Relaxed structures: CaFe2Si2

A uniaxial stress strained CaFe2Si2 along [001]. Positive strain is tensile. The atoms and the rest of the lattice relaxed, so that the only stress is the imposed one.

CaFe2Si2 (I4/mmm), spin-polarized, relaxed in PBEsol (VASP):
{"group": "I4/mmm", "cell": {"a": 3.886, "c": 9.847}, "sites": [["Ca", "2a", 0, 0, 0], ["Fe", "4d", 0, 0.5, 0.25], ["Si", "4e", 0, 0, 0.3678]]}

CaFe2Si2 (I4/mmm), spin-polarized, relaxed in LDA (our DFT code) (doubtful):
{"group": "I4/mmm", "cell": {"a": 3.893, "c": 9.518}, "sites": [["Ca", "2a", 0, 0, 0], ["Fe", "4d", 0, 0.5, 0.25], ["Si", "4e", 0, 0, 0.3631]]}

CaFe2Si2 (I4/mmm), spin-polarized, relaxed in SOGGA11 (VASP):
{"group": "I4/mmm", "cell": {"a": 4.008, "c": 10.201}, "sites": [["Ca", "2a", 0, 0, 0], ["Fe", "4d", 0, 0.5, 0.25], ["Si", "4e", 0, 0, 0.3609]]}

CaFe2Si2 (I4/mmm), spin-polarized, relaxed in HSE06 (our DFT code) (doubtful):
{"group": "I4/mmm", "cell": {"a": 3.929, "c": 10.089}, "sites": [["Ca", "2a", 0, 0, 0], ["Fe", "4d", 0, 0.5, 0.25], ["Si", "4e", 0, 0, 0.3686]]}

CaFe2Si2 (I4/mmm), -1% uniaxial strain along [001], spin-polarized, relaxed in PBEsol (VASP):
{"group": "I4/mmm", "cell": {"a": 3.901, "c": 9.749}, "sites": [["Ca", "2a", 0, 0, 0], ["Fe", "4d", 0, 0.5, 0.25], ["Si", "4e", 0, 0, 0.3669]]}

CaFe2Si2 (I4/mmm), -1% uniaxial strain along [001], spin-polarized, relaxed in LDA (our DFT code) (doubtful):
{"group": "I4/mmm", "cell": {"a": 3.905, "c": 9.423}, "sites": [["Ca", "2a", 0, 0, 0], ["Fe", "4d", 0, 0.5, 0.25], ["Si", "4e", 0, 0, 0.3627]]}

CaFe2Si2 (I4/mmm), -1% uniaxial strain along [001], spin-polarized, relaxed in SOGGA11 (VASP):
{"group": "I4/mmm", "cell": {"a": 4.017, "c": 10.113}, "sites": [["Ca", "2a", 0, 0, 0], ["Fe", "4d", 0, 0.5, 0.25], ["Si", "4e", 0, 0, 0.3608]]}

CaFe2Si2 (I4/mmm), -1% uniaxial strain along [001], spin-polarized, relaxed in r2SCAN (our DFT code) (doubtful):
{"group": "I4/mmm", "cell": {"a": 3.867, "c": 10.401}, "sites": [["Ca", "2a", 0, 0, 0], ["Fe", "4d", 0, 0.5, 0.25], ["Si", "4e", 0, 0, 0.3812]]}

CaFe2Si2 (I4/mmm), -1% uniaxial strain along [001], spin-polarized, relaxed in HSE06 (our DFT code) (doubtful):
{"group": "I4/mmm", "cell": {"a": 3.937, "c": 9.989}, "sites": [["Ca", "2a", 0, 0, 0], ["Fe", "4d", 0, 0.5, 0.25], ["Si", "4e", 0, 0, 0.3688]]}

CaFe2Si2 (I4/mmm), -2% uniaxial strain along [001], spin-polarized, relaxed in PBEsol (VASP):
{"group": "I4/mmm", "cell": {"a": 3.916, "c": 9.651}, "sites": [["Ca", "2a", 0, 0, 0], ["Fe", "4d", 0, 0.5, 0.25], ["Si", "4e", 0, 0, 0.3658]]}

CaFe2Si2 (I4/mmm), -2% uniaxial strain along [001], spin-polarized, relaxed in LDA (our DFT code) (doubtful):
{"group": "I4/mmm", "cell": {"a": 3.917, "c": 9.328}, "sites": [["Ca", "2a", 0, 0, 0], ["Fe", "4d", 0, 0.5, 0.25], ["Si", "4e", 0, 0, 0.3623]]}

CaFe2Si2 (I4/mmm), -2% uniaxial strain along [001], spin-polarized, relaxed in r2SCAN (our DFT code) (doubtful):
{"group": "I4/mmm", "cell": {"a": 3.88, "c": 10.296}, "sites": [["Ca", "2a", 0, 0, 0], ["Fe", "4d", 0, 0.5, 0.25], ["Si", "4e", 0, 0, 0.3809]]}

CaFe2Si2 (I4/mmm), -2% uniaxial strain along [001], spin-polarized, relaxed in HSE06 (our DFT code) (doubtful):
{"group": "I4/mmm", "cell": {"a": 3.946, "c": 9.888}, "sites": [["Ca", "2a", 0, 0, 0], ["Fe", "4d", 0, 0.5, 0.25], ["Si", "4e", 0, 0, 0.369]]}

CaFe2Si2 (I4/mmm), -3% uniaxial strain along [001], spin-polarized, relaxed in PBEsol (VASP):
{"group": "I4/mmm", "cell": {"a": 3.941, "c": 9.552}, "sites": [["Ca", "2a", 0, 0, 0], ["Fe", "4d", 0, 0.5, 0.25], ["Si", "4e", 0, 0, 0.363]]}

CaFe2Si2 (I4/mmm), -3% uniaxial strain along [001], spin-polarized, relaxed in LDA (our DFT code):
{"group": "I4/mmm", "cell": {"a": 3.929, "c": 9.233}, "sites": [["Ca", "2a", 0, 0, 0], ["Fe", "4d", 0, 0.5, 0.25], ["Si", "4e", 0, 0, 0.362]]}

CaFe2Si2 (I4/mmm), -3% uniaxial strain along [001], spin-polarized, relaxed in SOGGA11 (VASP):
{"group": "I4/mmm", "cell": {"a": 4.046, "c": 9.909}, "sites": [["Ca", "2a", 0, 0, 0], ["Fe", "4d", 0, 0.5, 0.25], ["Si", "4e", 0, 0, 0.3589]]}

CaFe2Si2 (I4/mmm), -3% uniaxial strain along [001], spin-polarized, relaxed in r2SCAN (our DFT code) (doubtful):
{"group": "I4/mmm", "cell": {"a": 3.895, "c": 10.191}, "sites": [["Ca", "2a", 0, 0, 0], ["Fe", "4d", 0, 0.5, 0.25], ["Si", "4e", 0, 0, 0.3805]]}

CaFe2Si2 (I4/mmm), -3% uniaxial strain along [001], spin-polarized, relaxed in HSE06 (our DFT code) (doubtful):
{"group": "I4/mmm", "cell": {"a": 4.106, "c": 9.787}, "sites": [["Ca", "2a", 0, 0, 0], ["Fe", "4d", 0, 0.5, 0.25], ["Si", "4e", 0, 0, 0.3797]]}

CaFe2Si2 (I4/mmm), -3% uniaxial strain along [001], other dimensions held, spin-polarized, relaxed in PBEsol (VASP):
{"group": "I4/mmm", "cell": {"a": 3.886, "c": 9.552}, "sites": [["Ca", "2a", 0, 0, 0], ["Fe", "4d", 0, 0.5, 0.25], ["Si", "4e", 0, 0, 0.3672]]}

CaFe2Si2 (I4/mmm), -3% uniaxial strain along [001], other dimensions held, spin-polarized, relaxed in LDA (our DFT code) (doubtful):
{"group": "I4/mmm", "cell": {"a": 3.893, "c": 9.233}, "sites": [["Ca", "2a", 0, 0, 0], ["Fe", "4d", 0, 0.5, 0.25], ["Si", "4e", 0, 0, 0.3636]]}

CaFe2Si2 (I4/mmm), -3% uniaxial strain along [001], other dimensions held, spin-polarized, relaxed in SOGGA11 (VASP) (doubtful):
{"group": "I4/mmm", "cell": {"a": 4.008, "c": 9.909}, "sites": [["Ca", "2a", 0, 0, 0], ["Fe", "4d", 0, 0.5, 0.25], ["Si", "4e", 0, 0, 0.3609]]}

CaFe2Si2 (I4/mmm), -3% uniaxial strain along [001], other dimensions held, spin-polarized, relaxed in r2SCAN (our DFT code) (doubtful):
{"group": "I4/mmm", "cell": {"a": 3.855, "c": 10.191}, "sites": [["Ca", "2a", 0, 0, 0], ["Fe", "4d", 0, 0.5, 0.25], ["Si", "4e", 0, 0, 0.3812]]}

CaFe2Si2 (I4/mmm), -3% uniaxial strain along [001], other dimensions held, spin-polarized, relaxed in HSE06 (our DFT code) (doubtful):
{"group": "I4/mmm", "cell": {"a": 3.928, "c": 9.787}, "sites": [["Ca", "2a", 0, 0, 0], ["Fe", "4d", 0, 0.5, 0.25], ["Si", "4e", 0, 0, 0.3696]]}
